Relaxed structures: Ca6Al2O

In Ca6Al2O, one O atom in 4 was replaced by N or S. All runs used one cell of 36 atoms, in which the atoms and the lattice relaxed.

Ca6Al2O (C2/m), relaxed in r2SCAN:
{"group": "C2/m", "cell": {"a": 11.906, "b": 7.078, "c": 7.11, "beta": 126.6}, "sites": [["Al", "4i", 0.2499, 0, 0.7477], ["Ca", "4i", 0.2454, 0, 0.2797], ["Ca", "8j", 0.0188, 0.241, 0.7785], ["O", "2a", 0, 0, 0]]}

Ca6Al2O (C2/m), relaxed in r2SCAN+D3(BJ):
{"group": "C2/m", "cell": {"a": 11.824, "b": 7.027, "c": 7.054, "beta": 126.57}, "sites": [["Al", "4i", 0.25, 0, 0.7479], ["Ca", "4i", 0.2461, 0, 0.2777], ["Ca", "8j", 0.0173, 0.2414, 0.7764], ["O", "2a", 0, 0, 0]]}

Ca6Al2O (C2/m), relaxed in HSE06:
{"group": "C2/m", "cell": {"a": 11.771, "b": 7.218, "c": 7.269, "beta": 127.98}, "sites": [["Al", "4i", 0.2496, 0, 0.7455], ["Ca", "4i", 0.2487, 0, 0.289], ["Ca", "8j", 0.0237, 0.2395, 0.7855], ["O", "2a", 0, 0, 0]]}

Ca6Al2O (C2/m), relaxed in HISS:
{"group": "C2/m", "cell": {"a": 11.749, "b": 7.252, "c": 7.307, "beta": 128.28}, "sites": [["Al", "4i", 0.2495, 0, 0.7452], ["Ca", "4i", 0.2497, 0, 0.29], ["Ca", "8j", 0.0239, 0.2383, 0.7871], ["O", "2a", 0, 0, 0]]}

N substituting for O in Ca6Al2O (C2/m), 1 in 4, relaxed in r2SCAN:
{"group": "C2/m", "cell": {"a": 14.22, "b": 14.164, "c": 11.966, "beta": 126.4}, "sites": [["Al", "4i", 0.121, 0.5, 0.7473], ["Al", "4i", 0.1267, 0, 0.7463], ["Al", "8j", 0.128, 0.2528, 0.2532], ["Ca", "4i", 0.1375, 0.5, 0.245], ["Ca", "4i", 0.1393, 0, 0.2423], ["Ca", "8j", 0.1087, 0.1189, 0.9806], ["Ca", "8j", 0.1111, 0.1294, 0.482], ["Ca", "8j", 0.1115, 0.3796, 0.9829], ["Ca", "8j", 0.1121, 0.3701, 0.484], ["Ca", "8j", 0.1384, 0.2501, 0.7447], ["N", "2a", 0, 0, 0], ["O", "2b", 0, 0.5, 0], ["O", "4h", 0, 0.2499, 0.5]]}

N substituting for O in Ca6Al2O (C2/m), 1 in 4, relaxed in PBEsol:
{"group": "C2/m", "cell": {"a": 14.119, "b": 14.042, "c": 11.816, "beta": 126.62}, "sites": [["Al", "4i", 0.1215, 0.5, 0.7474], ["Al", "4i", 0.1269, 0, 0.7464], ["Al", "8j", 0.1282, 0.2528, 0.2531], ["Ca", "4i", 0.1398, 0.5, 0.2458], ["Ca", "4i", 0.1415, 0, 0.2434], ["Ca", "8j", 0.1075, 0.119, 0.9784], ["Ca", "8j", 0.11, 0.1294, 0.4798], ["Ca", "8j", 0.1102, 0.3796, 0.9806], ["Ca", "8j", 0.1109, 0.3701, 0.4816], ["Ca", "8j", 0.1406, 0.2501, 0.7454], ["N", "2a", 0, 0, 0], ["O", "2b", 0, 0.5, 0], ["O", "4h", 0, 0.2499, 0.5]]}

N substituting for O in Ca6Al2O (C2/m), 1 in 4, relaxed in r2SCAN+D3(BJ):
{"group": "C2/m", "cell": {"a": 14.102, "b": 14.058, "c": 11.885, "beta": 126.35}, "sites": [["Al", "4i", 0.1212, 0.5, 0.7474], ["Al", "4i", 0.1266, 0, 0.7465], ["Al", "8j", 0.1277, 0.2527, 0.253], ["Ca", "4i", 0.1361, 0.5, 0.2457], ["Ca", "4i", 0.1376, 0, 0.2431], ["Ca", "8j", 0.1103, 0.1192, 0.9828], ["Ca", "8j", 0.1124, 0.1292, 0.4839], ["Ca", "8j", 0.1128, 0.3794, 0.9849], ["Ca", "8j", 0.1134, 0.3703, 0.4859], ["Ca", "8j", 0.137, 0.2501, 0.7453], ["N", "2a", 0, 0, 0], ["O", "2b", 0, 0.5, 0], ["O", "4h", 0, 0.2499, 0.5]]}

N substituting for O in Ca6Al2O (C2/m), 1 in 4, relaxed in HSE06:
{"group": "C2/m", "cell": {"a": 14.566, "b": 14.458, "c": 11.811, "beta": 127.92}, "sites": [["Al", "4i", 0.1219, 0.5, 0.7464], ["Al", "4i", 0.1275, 0, 0.7464], ["Al", "8j", 0.1299, 0.2525, 0.2545], ["Ca", "4i", 0.1435, 0.5, 0.2485], ["Ca", "4i", 0.1458, 0, 0.2469], ["Ca", "8j", 0.1035, 0.1174, 0.9743], ["Ca", "8j", 0.1067, 0.3804, 0.976], ["Ca", "8j", 0.1069, 0.1302, 0.4764], ["Ca", "8j", 0.1074, 0.3689, 0.4774], ["Ca", "8j", 0.1445, 0.2499, 0.7486], ["N", "2a", 0, 0, 0], ["O", "2b", 0, 0.5, 0], ["O", "4h", 0, 0.2497, 0.5]]}

N substituting for O in Ca6Al2O (C2/m), 1 in 4, relaxed in HISS:
{"group": "C2/m", "cell": {"a": 14.653, "b": 14.529, "c": 11.789, "beta": 128.27}, "sites": [["Al", "4i", 0.1217, 0.5, 0.7458], ["Al", "4i", 0.1276, 0, 0.7462], ["Al", "8j", 0.1305, 0.2525, 0.2553], ["Ca", "4i", 0.1442, 0.5, 0.2495], ["Ca", "4i", 0.1466, 0, 0.2478], ["Ca", "8j", 0.1025, 0.1168, 0.9736], ["Ca", "8j", 0.1058, 0.381, 0.9755], ["Ca", "8j", 0.1059, 0.1309, 0.4761], ["Ca", "8j", 0.1065, 0.3681, 0.4772], ["Ca", "8j", 0.1453, 0.2499, 0.7498], ["N", "2a", 0, 0, 0], ["O", "2b", 0, 0.5, 0], ["O", "4h", 0, 0.2496, 0.5]]}

S substituting for O in Ca6Al2O (C2/m), 1 in 4, relaxed in r2SCAN:
{"group": "C2/m", "cell": {"a": 14.491, "b": 14.335, "c": 12.058, "beta": 126.87}, "sites": [["Al", "4i", 0.1224, 0.5, 0.7513], ["Al", "4i", 0.1262, 0, 0.743], ["Al", "8j", 0.1283, 0.2515, 0.2533], ["Ca", "4i", 0.1443, 0.5, 0.2458], ["Ca", "4i", 0.1664, 0, 0.2689], ["Ca", "8j", 0.1018, 0.3687, 0.4669], ["Ca", "8j", 0.1056, 0.3807, 0.975], ["Ca", "8j", 0.1063, 0.13, 0.4751], ["Ca", "8j", 0.1129, 0.1298, 0.9644], ["Ca", "8j", 0.1472, 0.2525, 0.7411], ["O", "2b", 0, 0.5, 0], ["O", "4h", 0, 0.2505, 0.5], ["S", "2a", 0, 0, 0]]}

S substituting for O in Ca6Al2O (C2/m), 1 in 4, relaxed in PBEsol:
{"group": "C2/m", "cell": {"a": 14.357, "b": 14.178, "c": 11.922, "beta": 126.95}, "sites": [["Al", "4i", 0.1237, 0.5, 0.7522], ["Al", "4i", 0.1262, 0, 0.7432], ["Al", "8j", 0.128, 0.2512, 0.2526], ["Ca", "4i", 0.1456, 0.5, 0.2462], ["Ca", "4i", 0.1665, 0, 0.2695], ["Ca", "8j", 0.1013, 0.3691, 0.4656], ["Ca", "8j", 0.1052, 0.3804, 0.9741], ["Ca", "8j", 0.1059, 0.1299, 0.4742], ["Ca", "8j", 0.1128, 0.1296, 0.9639], ["Ca", "8j", 0.1482, 0.2526, 0.7416], ["O", "2b", 0, 0.5, 0], ["O", "4h", 0, 0.2506, 0.5], ["S", "2a", 0, 0, 0]]}

S substituting for O in Ca6Al2O (C2/m), 1 in 4, relaxed in r2SCAN+D3(BJ):
{"group": "C2/m", "cell": {"a": 14.38, "b": 14.232, "c": 11.969, "beta": 126.86}, "sites": [["Al", "4i", 0.1229, 0.5, 0.7513], ["Al", "4i", 0.1261, 0, 0.7435], ["Al", "8j", 0.1281, 0.2513, 0.253], ["Ca", "4i", 0.144, 0.5, 0.2465], ["Ca", "4i", 0.1652, 0, 0.2697], ["Ca", "8j", 0.1027, 0.3689, 0.4681], ["Ca", "8j", 0.1063, 0.3805, 0.976], ["Ca", "8j", 0.1072, 0.1298, 0.4763], ["Ca", "8j", 0.1141, 0.1301, 0.9662], ["Ca", "8j", 0.1466, 0.2523, 0.742], ["O", "2b", 0, 0.5, 0], ["O", "4h", 0, 0.2504, 0.5], ["S", "2a", 0, 0, 0]]}

S substituting for O in Ca6Al2O (C2/m), 1 in 4, relaxed in HSE06:
{"group": "C2/m", "cell": {"a": 14.765, "b": 14.571, "c": 11.947, "beta": 127.98}, "sites": [["Al", "4i", 0.1234, 0.5, 0.7506], ["Al", "4i", 0.1262, 0, 0.7427], ["Al", "8j", 0.1297, 0.2511, 0.2546], ["Ca", "4i", 0.1474, 0.5, 0.248], ["Ca", "4i", 0.1699, 0, 0.2736], ["Ca", "8j", 0.0985, 0.3676, 0.4628], ["Ca", "8j", 0.1029, 0.3808, 0.9709], ["Ca", "8j", 0.1038, 0.1303, 0.4722], ["Ca", "8j", 0.1099, 0.1284, 0.9614], ["Ca", "8j", 0.1504, 0.2519, 0.744], ["O", "2b", 0, 0.5, 0], ["O", "4h", 0, 0.2505, 0.5], ["S", "2a", 0, 0, 0]]}

S substituting for O in Ca6Al2O (C2/m), 1 in 4, relaxed in HISS:
{"group": "C2/m", "cell": {"a": 14.833, "b": 14.627, "c": 11.937, "beta": 128.2}, "sites": [["Al", "4i", 0.1228, 0.5, 0.7494], ["Al", "4i", 0.1265, 0, 0.7427], ["Al", "8j", 0.1305, 0.2511, 0.2556], ["Ca", "4i", 0.1471, 0.5, 0.2485], ["Ca", "4i", 0.1702, 0, 0.2744], ["Ca", "8j", 0.0982, 0.3668, 0.4634], ["Ca", "8j", 0.1026, 0.3812, 0.9711], ["Ca", "8j", 0.1033, 0.1307, 0.4727], ["Ca", "8j", 0.1094, 0.1281, 0.9614], ["Ca", "8j", 0.1503, 0.2516, 0.7448], ["O", "2b", 0, 0.5, 0], ["O", "4h", 0, 0.2504, 0.5], ["S", "2a", 0, 0, 0]]}
